Computed properties of InGaAl2SbAs3 (Amm2)

InGaAl2SbAs3 was modelled from Ga2Al2PAs3 (Amm2; itself made from GaAs by substitution) by replacing 50% of the Ga by In in an ordered pattern, then replacing P by Sb.

Method
PBEsol: plane-wave DFT (VASP), gave the structure
HSE06@PBE: hybrid DFT (GPAW), at the PBEsol geometry
MACE-MPA-0: machine-learned potential, relaxed for itself

Computing times, on virtual CPUs of a shared server
Method | k-points | One run
PBEsol (VASP) | 9×6×6 | not given
SCAN (GPAW) | 9×6×6 | 6.9 min on 8 CPUs
HSE06@PBE (GPAW) | 5×3×3 | 2.7 min on 2 CPUs
MACE-MPA-0 | n/a | under 1 s on 1 CPU
One run is the wall time to compute the 8-atom cell from scratch, at fixed geometry with those k-points, plus any analysis of its bands, orbitals and charges, which differs between methods.

Structure
The crystal is orthorhombic (Amm2). Its primitive cell in JSON:
{"lattice_angstrom": [[4.1661, 0.0, 0.0], [0.0, 4.1771, 5.8863], [0.0, -4.1771, 5.8863]], "species": ["Al", "Al", "Sb", "In", "Ga", "As", "As", "As"], "fractional": [[0.5, 0.9847, 0.506], [0.5, 0.506, 0.9847], [0.5, 0.3746, 0.3746], [0.0, 0.0006, 0.0006], [0.0, 0.5086, 0.5086], [0.0, 0.3895, 0.8701], [0.0, 0.8701, 0.3895], [0.5, 0.8657, 0.8657]]}

Stability
At 0 K, local-orbital PBEsol in the program CP2K finds it unstable, with imaginary vibration at the zone centre (down to 72i cm⁻¹).

Properties
Property | Method and value
Band gap (eV) | PBEsol gives 0.44, HSE06@PBE gives 1.12
Formation energy (eV/atom) | PBEsol gives −0.269, MACE-MPA-0 gives −0.317
Volume per atom (Å³) | PBEsol gives 25.61, MACE-MPA-0 gives 26.37
Bulk modulus (GPa) | MACE-MPA-0 gives 60
Harmonic-mean electron mass (m_e) | PBEsol gives 0.057

In PBEsol the gap is direct; the valence edge is mainly Sb p and As p; the conduction edge is mainly As s and In s. The tight-binding model GFN1-xTB has no result, as it failed a test of convergence.